Monoclinic Bi2Sb2STe3Se2 from first principles

This crystal was modelled from Bi2Sb2STe5 (Pm; itself made from Bi2Te3 by substitution) by replacing 40% of the Te by Se in an ordered pattern.

Method
We optimised the atoms and lattice with plane-wave PBE+D3(BJ) in VASP, keeping the symmetry. For comparison we relaxed it with the machine-learned potential PET-OMAD-S+D3(BJ).

Computing times, on virtual CPUs of a shared server
Method | k-points | One run
PBE+D3(BJ) (VASP) | 4×6×3 | 5.2 min on 1 CPU
PET-OMAD-S+D3(BJ) | n/a | under 1 s on 1 CPU
One run is the wall time to compute the 10-atom cell from scratch, at fixed geometry with those k-points, plus any analysis of its bands, orbitals and charges, which differs between methods.

Spin-orbit coupling is left out of the properties listed below, though the crystal holds Bi and Te. The formation energy's elemental references include the S8 molecule.

Structure
The crystal is monoclinic, Pm (No. 6), with a = 7.250 Å, b = 4.176 Å, c = 10.147 Å, β = 104.6°. Its sites are S 1a (0.794, 0, 0.3435); Sb 1b (0.092, 1/2, 0.8027), 1b (0.893, 1/2, 0.2062); Te 1a (0.000, 0, 0.0104), 1a (0.183, 0, 0.6204), 1b (0.299, 1/2, 0.3762); Se 1b (0.501, 1/2, 0.9952), 1b (0.721, 1/2, 0.6471); Bi 1a (0.595, 0, 0.8020), 1a (0.422, 0, 0.1963).

Properties
Property | Method and value
Band gap (eV) | PBE+D3(BJ) gives 0.10
Formation energy (eV/atom) | PBE+D3(BJ) gives −0.247, PET-OMAD-S+D3(BJ) gives −0.246
Volume per atom (Å³) | PBE+D3(BJ) gives 29.73, PET-OMAD-S+D3(BJ) gives 27.86
Bulk modulus (GPa) | PET-OMAD-S+D3(BJ) gives 39

The hybrid PBE0@PBE in the program GPAW has no result, as it needs a gap in the underlying bands, and they have none.

Stability
At 0 K, PET-OMAD-S+D3(BJ) finds no imaginary vibration in a supercell of 80 atoms. Its PBE+D3(BJ) energy of mixing from Bi2Sb2STe5 and Bi2Sb2SSe5 in the Pm structure is +5 meV/atom.